Relaxed structures: Hg2Zn3S5

In Hg2Zn3S5, every Zn atom was replaced by Be, Mg, Cu or Cd. Each began in the structure of Hg2Zn3S5, and the atoms and the lattice relaxed within its symmetry.

Hg2Zn3S5 (R3m), relaxed in r2SCAN (our DFT code):
{"group": "R3m", "cell": {"a": 3.933, "c": 49.201}, "sites": [["Hg", "3a", 0, 0, 0.7339], ["Hg", "3a", 0, 0, 0.8695], ["S", "3a", 0, 0, 0.0447], ["S", "3a", 0, 0, 0.3163], ["S", "3a", 0, 0, 0.5135], ["S", "3a", 0, 0, 0.7851], ["S", "3a", 0, 0, 0.9207], ["Zn", "3a", 0, 0, 0.2689], ["Zn", "3a", 0, 0, 0.4664], ["Zn", "3a", 0, 0, 0.9977]]}

Hg2Zn3S5 (R3m), relaxed in vdW-DF3-opt1 (Quantum ESPRESSO):
{"group": "R3m", "cell": {"a": 3.915, "c": 49.112}, "sites": [["Hg", "3a", 0, 0, 0.1303], ["Hg", "3a", 0, 0, 0.2659], ["S", "3a", 0, 0, 0.0792], ["S", "3a", 0, 0, 0.2148], ["S", "3a", 0, 0, 0.4866], ["S", "3a", 0, 0, 0.6837], ["S", "3a", 0, 0, 0.9555], ["Zn", "3a", 0, 0, 0.0024], ["Zn", "3a", 0, 0, 0.5337], ["Zn", "3a", 0, 0, 0.7311]]}

Hg2Zn3S5 (R3m), relaxed in r2SCAN+D4 (our DFT code):
{"group": "R3m", "cell": {"a": 3.916, "c": 49.065}, "sites": [["Hg", "3a", 0, 0, 0.1304], ["Hg", "3a", 0, 0, 0.266], ["S", "3a", 0, 0, 0.0793], ["S", "3a", 0, 0, 0.2149], ["S", "3a", 0, 0, 0.4865], ["S", "3a", 0, 0, 0.6838], ["S", "3a", 0, 0, 0.9554], ["Zn", "3a", 0, 0, 0.0024], ["Zn", "3a", 0, 0, 0.5337], ["Zn", "3a", 0, 0, 0.7311]]}

Hg2Zn3S5 (R3m), relaxed in HSEsol (our DFT code):
{"group": "R3m", "cell": {"a": 3.913, "c": 48.603}, "sites": [["Hg", "3a", 0, 0, 0.1309], ["Hg", "3a", 0, 0, 0.2663], ["S", "3a", 0, 0, 0.0796], ["S", "3a", 0, 0, 0.215], ["S", "3a", 0, 0, 0.486], ["S", "3a", 0, 0, 0.6836], ["S", "3a", 0, 0, 0.9547], ["Zn", "3a", 0, 0, 0.0022], ["Zn", "3a", 0, 0, 0.5337], ["Zn", "3a", 0, 0, 0.7314]]}

Hg2Zn3S5 (R3m), relaxed in LDA (SIESTA):
{"group": "R3m", "cell": {"a": 3.897, "c": 48.417}, "sites": [["Hg", "3a", 0, 0, 0.7338], ["Hg", "3a", 0, 0, 0.8692], ["S", "3a", 0, 0, 0.045], ["S", "3a", 0, 0, 0.3164], ["S", "3a", 0, 0, 0.5138], ["S", "3a", 0, 0, 0.7853], ["S", "3a", 0, 0, 0.9207], ["Zn", "3a", 0, 0, 0.2686], ["Zn", "3a", 0, 0, 0.4662], ["Zn", "3a", 0, 0, 0.9975]]}

Hg2Be3S5 (R3m), relaxed in PBEsol (our DFT code):
{"group": "R3m", "cell": {"a": 3.645, "c": 47.082}, "sites": [["Be", "3a", 0, 0, 0.0039], ["Be", "3a", 0, 0, 0.5335], ["Be", "3a", 0, 0, 0.7287], ["Hg", "3a", 0, 0, 0.1277], ["Hg", "3a", 0, 0, 0.2653], ["S", "3a", 0, 0, 0.0758], ["S", "3a", 0, 0, 0.2134], ["S", "3a", 0, 0, 0.4898], ["S", "3a", 0, 0, 0.6846], ["S", "3a", 0, 0, 0.9606]]}

Hg2Be3S5 (R3m), relaxed in r2SCAN+D4 (our DFT code):
{"group": "R3m", "cell": {"a": 3.652, "c": 47.404}, "sites": [["Be", "3a", 0, 0, 0.2715], ["Be", "3a", 0, 0, 0.4667], ["Be", "3a", 0, 0, 0.9962], ["Hg", "3a", 0, 0, 0.7348], ["Hg", "3a", 0, 0, 0.8724], ["S", "3a", 0, 0, 0.0392], ["S", "3a", 0, 0, 0.3153], ["S", "3a", 0, 0, 0.51], ["S", "3a", 0, 0, 0.7865], ["S", "3a", 0, 0, 0.9241]]}

Hg2Be3S5 (R3m), relaxed in HSE06 (our DFT code):
{"group": "R3m", "cell": {"a": 3.674, "c": 47.229}, "sites": [["Be", "3a", 0, 0, 0.2715], ["Be", "3a", 0, 0, 0.4667], ["Be", "3a", 0, 0, 0.9962], ["Hg", "3a", 0, 0, 0.7344], ["Hg", "3a", 0, 0, 0.872], ["S", "3a", 0, 0, 0.0395], ["S", "3a", 0, 0, 0.3154], ["S", "3a", 0, 0, 0.5103], ["S", "3a", 0, 0, 0.7865], ["S", "3a", 0, 0, 0.9241]]}

Hg2Be3S5 (R3m), relaxed in HSEsol (our DFT code):
{"group": "R3m", "cell": {"a": 3.644, "c": 46.883}, "sites": [["Be", "3a", 0, 0, 0.0038], ["Be", "3a", 0, 0, 0.5334], ["Be", "3a", 0, 0, 0.7287], ["Hg", "3a", 0, 0, 0.128], ["Hg", "3a", 0, 0, 0.2655], ["S", "3a", 0, 0, 0.076], ["S", "3a", 0, 0, 0.2135], ["S", "3a", 0, 0, 0.4896], ["S", "3a", 0, 0, 0.6845], ["S", "3a", 0, 0, 0.9603]]}

Hg2Mg3S5 (R3m), relaxed in PBEsol (our DFT code):
{"group": "R3m", "cell": {"a": 4.081, "c": 49.197}, "sites": [["Hg", "3a", 0, 0, 0.1323], ["Hg", "3a", 0, 0, 0.2669], ["Mg", "3a", 0, 0, 0.0018], ["Mg", "3a", 0, 0, 0.5342], ["Mg", "3a", 0, 0, 0.7328], ["S", "3a", 0, 0, 0.0807], ["S", "3a", 0, 0, 0.2152], ["S", "3a", 0, 0, 0.4842], ["S", "3a", 0, 0, 0.6831], ["S", "3a", 0, 0, 0.952]]}

Hg2Mg3S5 (R3m), relaxed in r2SCAN+D4 (our DFT code):
{"group": "R3m", "cell": {"a": 4.077, "c": 49.473}, "sites": [["Hg", "3a", 0, 0, 0.132], ["Hg", "3a", 0, 0, 0.2667], ["Mg", "3a", 0, 0, 0.0019], ["Mg", "3a", 0, 0, 0.5342], ["Mg", "3a", 0, 0, 0.7326], ["S", "3a", 0, 0, 0.0804], ["S", "3a", 0, 0, 0.2151], ["S", "3a", 0, 0, 0.4846], ["S", "3a", 0, 0, 0.6832], ["S", "3a", 0, 0, 0.9525]]}

Hg2Mg3S5 (R3m), relaxed in HSE06 (our DFT code):
{"group": "R3m", "cell": {"a": 4.092, "c": 49.589}, "sites": [["Hg", "3a", 0, 0, 0.7332], ["Hg", "3a", 0, 0, 0.8678], ["Mg", "3a", 0, 0, 0.2674], ["Mg", "3a", 0, 0, 0.4659], ["Mg", "3a", 0, 0, 0.9982], ["S", "3a", 0, 0, 0.0477], ["S", "3a", 0, 0, 0.3168], ["S", "3a", 0, 0, 0.5156], ["S", "3a", 0, 0, 0.7847], ["S", "3a", 0, 0, 0.9194]]}

Hg2Mg3S5 (R3m), relaxed in HSEsol (our DFT code):
{"group": "R3m", "cell": {"a": 4.063, "c": 49.091}, "sites": [["Hg", "3a", 0, 0, 0.1323], ["Hg", "3a", 0, 0, 0.2669], ["Mg", "3a", 0, 0, 0.0017], ["Mg", "3a", 0, 0, 0.5341], ["Mg", "3a", 0, 0, 0.7328], ["S", "3a", 0, 0, 0.0808], ["S", "3a", 0, 0, 0.2153], ["S", "3a", 0, 0, 0.4842], ["S", "3a", 0, 0, 0.6831], ["S", "3a", 0, 0, 0.952]]}

Hg2Cu3S5 (R3m), relaxed in PBEsol (our DFT code):
{"group": "R3m", "cell": {"a": 3.749, "c": 48.409}, "sites": [["Cu", "3a", 0, 0, 0.0037], ["Cu", "3a", 0, 0, 0.5339], ["Cu", "3a", 0, 0, 0.7308], ["Hg", "3a", 0, 0, 0.1279], ["Hg", "3a", 0, 0, 0.2647], ["S", "3a", 0, 0, 0.0775], ["S", "3a", 0, 0, 0.2143], ["S", "3a", 0, 0, 0.488], ["S", "3a", 0, 0, 0.6844], ["S", "3a", 0, 0, 0.9582]]}

Hg2Cu3S5 (R3m), relaxed in vdW-DF3-opt1 (Quantum ESPRESSO):
{"group": "R3m", "cell": {"a": 3.753, "c": 48.917}, "sites": [["Cu", "3a", 0, 0, 0.0037], ["Cu", "3a", 0, 0, 0.5338], ["Cu", "3a", 0, 0, 0.7306], ["Hg", "3a", 0, 0, 0.1275], ["Hg", "3a", 0, 0, 0.2644], ["S", "3a", 0, 0, 0.0773], ["S", "3a", 0, 0, 0.2143], ["S", "3a", 0, 0, 0.4883], ["S", "3a", 0, 0, 0.6846], ["S", "3a", 0, 0, 0.9587]]}

Hg2Cu3S5 (R3m), relaxed in r2SCAN+D4 (our DFT code):
{"group": "R3m", "cell": {"a": 3.763, "c": 48.75}, "sites": [["Cu", "3a", 0, 0, 0.0036], ["Cu", "3a", 0, 0, 0.5339], ["Cu", "3a", 0, 0, 0.7307], ["Hg", "3a", 0, 0, 0.1278], ["Hg", "3a", 0, 0, 0.2646], ["S", "3a", 0, 0, 0.0775], ["S", "3a", 0, 0, 0.2145], ["S", "3a", 0, 0, 0.488], ["S", "3a", 0, 0, 0.6845], ["S", "3a", 0, 0, 0.9583]]}

Hg2Cu3S5 (R3m), relaxed in HSE06 (our DFT code):
{"group": "R3m", "cell": {"a": 3.817, "c": 48.585}, "sites": [["Cu", "3a", 0, 0, 0.0035], ["Cu", "3a", 0, 0, 0.5342], ["Cu", "3a", 0, 0, 0.731], ["Hg", "3a", 0, 0, 0.1284], ["Hg", "3a", 0, 0, 0.265], ["S", "3a", 0, 0, 0.0778], ["S", "3a", 0, 0, 0.2146], ["S", "3a", 0, 0, 0.4872], ["S", "3a", 0, 0, 0.6842], ["S", "3a", 0, 0, 0.9573]]}

Hg2Cu3S5 (R3m), relaxed in LDA (SIESTA):
{"group": "R3m", "cell": {"a": 3.709, "c": 48.197}, "sites": [["Cu", "3a", 0, 0, 0.2692], ["Cu", "3a", 0, 0, 0.466], ["Cu", "3a", 0, 0, 0.996], ["Hg", "3a", 0, 0, 0.7356], ["Hg", "3a", 0, 0, 0.8724], ["S", "3a", 0, 0, 0.0415], ["S", "3a", 0, 0, 0.3155], ["S", "3a", 0, 0, 0.5119], ["S", "3a", 0, 0, 0.7859], ["S", "3a", 0, 0, 0.9228]]}

Hg2Cd3S5 (R3m), relaxed in r2SCAN+D4 (our DFT code):
{"group": "R3m", "cell": {"a": 4.16, "c": 50.771}, "sites": [["Cd", "3a", 0, 0, 0.2667], ["Cd", "3a", 0, 0, 0.4664], ["Cd", "3a", 0, 0, 0.9996], ["Hg", "3a", 0, 0, 0.7333], ["Hg", "3a", 0, 0, 0.8669], ["S", "3a", 0, 0, 0.0496], ["S", "3a", 0, 0, 0.3168], ["S", "3a", 0, 0, 0.5165], ["S", "3a", 0, 0, 0.7837], ["S", "3a", 0, 0, 0.9173]]}

Hg2Cd3S5 (R3m), relaxed in HSE06 (our DFT code):
{"group": "R3m", "cell": {"a": 4.177, "c": 51.001}, "sites": [["Cd", "3a", 0, 0, 0.0004], ["Cd", "3a", 0, 0, 0.5336], ["Cd", "3a", 0, 0, 0.7333], ["Hg", "3a", 0, 0, 0.1332], ["Hg", "3a", 0, 0, 0.2667], ["S", "3a", 0, 0, 0.0829], ["S", "3a", 0, 0, 0.2164], ["S", "3a", 0, 0, 0.4834], ["S", "3a", 0, 0, 0.6832], ["S", "3a", 0, 0, 0.9503]]}

Hg2Cd3S5 (R3m), relaxed in HSEsol (our DFT code):
{"group": "R3m", "cell": {"a": 4.127, "c": 50.383}, "sites": [["Cd", "3a", 0, 0, 0.0003], ["Cd", "3a", 0, 0, 0.5336], ["Cd", "3a", 0, 0, 0.7333], ["Hg", "3a", 0, 0, 0.1332], ["Hg", "3a", 0, 0, 0.2667], ["S", "3a", 0, 0, 0.0829], ["S", "3a", 0, 0, 0.2164], ["S", "3a", 0, 0, 0.4834], ["S", "3a", 0, 0, 0.6832], ["S", "3a", 0, 0, 0.9503]]}

Hg2Cd3S5 (R3m), held on the lattice of Hg2Zn3S5, relaxed in r2SCAN (our DFT code):
{"group": "R3m", "cell": {"a": 3.933, "c": 49.197}, "sites": [["Cd", "3a", 0, 0, 0], ["Cd", "3a", 0, 0, 0.5332], ["Cd", "3a", 0, 0, 0.7328], ["Hg", "3a", 0, 0, 0.1324], ["Hg", "3a", 0, 0, 0.2661], ["S", "3a", 0, 0, 0.0831], ["S", "3a", 0, 0, 0.2168], ["S", "3a", 0, 0, 0.4841], ["S", "3a", 0, 0, 0.6837], ["S", "3a", 0, 0, 0.951]]}

Hg2Cd3S5 (R3m), held on the lattice of Hg2Zn3S5, relaxed in PBEsol (our DFT code):
{"group": "R3m", "cell": {"a": 3.91, "c": 48.742}, "sites": [["Cd", "3a", 0, 0, 0.2671], ["Cd", "3a", 0, 0, 0.4668], ["Cd", "3a", 0, 0, 0.9999], ["Hg", "3a", 0, 0, 0.7338], ["Hg", "3a", 0, 0, 0.8675], ["S", "3a", 0, 0, 0.049], ["S", "3a", 0, 0, 0.3164], ["S", "3a", 0, 0, 0.516], ["S", "3a", 0, 0, 0.7833], ["S", "3a", 0, 0, 0.9169]]}

Hg2Cd3S5 (R3m), held on the lattice of Hg2Zn3S5, relaxed in r2SCAN+D4 (our DFT code):
{"group": "R3m", "cell": {"a": 3.916, "c": 49.062}, "sites": [["Cd", "3a", 0, 0, 0], ["Cd", "3a", 0, 0, 0.5332], ["Cd", "3a", 0, 0, 0.7328], ["Hg", "3a", 0, 0, 0.1323], ["Hg", "3a", 0, 0, 0.266], ["S", "3a", 0, 0, 0.0832], ["S", "3a", 0, 0, 0.2168], ["S", "3a", 0, 0, 0.4842], ["S", "3a", 0, 0, 0.6838], ["S", "3a", 0, 0, 0.9511]]}

Hg2Cd3S5 (R3m), held on the lattice of Hg2Zn3S5, relaxed in HSE06 (our DFT code):
{"group": "R3m", "cell": {"a": 3.961, "c": 49.119}, "sites": [["Cd", "3a", 0, 0, 0.0001], ["Cd", "3a", 0, 0, 0.5333], ["Cd", "3a", 0, 0, 0.733], ["Hg", "3a", 0, 0, 0.1327], ["Hg", "3a", 0, 0, 0.2663], ["S", "3a", 0, 0, 0.0831], ["S", "3a", 0, 0, 0.2167], ["S", "3a", 0, 0, 0.4838], ["S", "3a", 0, 0, 0.6835], ["S", "3a", 0, 0, 0.9507]]}

Hg2Cd3S5 (R3m), held on the lattice of Hg2Zn3S5, relaxed in HSEsol (our DFT code):
{"group": "R3m", "cell": {"a": 3.912, "c": 48.603}, "sites": [["Cd", "3a", 0, 0, 0.267], ["Cd", "3a", 0, 0, 0.4667], ["Cd", "3a", 0, 0, 0.9999], ["Hg", "3a", 0, 0, 0.7337], ["Hg", "3a", 0, 0, 0.8673], ["S", "3a", 0, 0, 0.0492], ["S", "3a", 0, 0, 0.3164], ["S", "3a", 0, 0, 0.5161], ["S", "3a", 0, 0, 0.7833], ["S", "3a", 0, 0, 0.9169]]}
